Relaxed structures: Mo

The outermost plane of Mo on both faces of a (111) film of Mo was replaced by Nb, Ag or W. The film has 11 atoms in its cell. They relaxed, at the in-plane lattice that an earlier step gave it.

A (111) film of Mo, about 10 Å thick, relaxed in PBEsol (GPAW):
11
Lattice="4.4267 0 0 -2.2134 3.8336 0 0 0 22.0404" pbc="T T F"
Mo 0 2.556 6.765
Mo 2.213 1.278 7.492
Mo 0 0 8.172
Mo 0 2.556 9.213
Mo 2.213 1.278 10.096
Mo 0 0 11.02
Mo 0 2.556 11.944
Mo 2.213 1.278 12.828
Mo 0 0 13.868
Mo 0 2.556 14.549
Mo 2.213 1.278 15.276

A (111) film of Mo, about 10 Å thick, with Nb for the outermost Mo, relaxed in PBEsol (GPAW):
11
Lattice="4.4267 0 0 -2.2134 3.8336 0 0 0 21.5078" pbc="T T F"
Nb 0 2.556 6.377
Mo 2.213 1.278 7.249
Mo 0 0 7.966
Mo 0 2.556 8.946
Mo 2.213 1.278 9.855
Mo 0 0 10.754
Mo 0 2.556 11.653
Mo 2.213 1.278 12.562
Mo 0 0 13.541
Mo 0 2.556 14.258
Nb 2.213 1.278 15.131

A (111) film of Mo, about 10 Å thick, with Ag for the outermost Mo, relaxed in PBEsol (GPAW):
11
Lattice="4.4267 0 0 -2.2134 3.8336 0 0 0 21.5078" pbc="T T F"
Ag 0 2.556 6.112
Mo 2.213 1.278 7.344
Mo 0 0 8.028
Mo 0 2.556 8.912
Mo 2.213 1.278 9.809
Mo 0 0 10.754
Mo 0 2.556 11.699
Mo 2.213 1.278 12.596
Mo 0 0 13.48
Mo 0 2.556 14.163
Ag 2.213 1.278 15.396

A (111) film of Mo, about 10 Å thick, with W for the outermost Mo, relaxed in PBEsol (GPAW):
11
Lattice="4.4267 0 0 -2.2134 3.8336 0 0 0 21.5078" pbc="T T F"
W 0 2.556 6.516
Mo 2.213 1.278 7.207
Mo 0 0 7.849
Mo 0 2.556 8.966
Mo 2.213 1.278 9.817
Mo 0 0 10.754
Mo 0 2.556 11.691
Mo 2.213 1.278 12.542
Mo 0 0 13.659
Mo 0 2.556 14.3
W 2.213 1.278 14.991
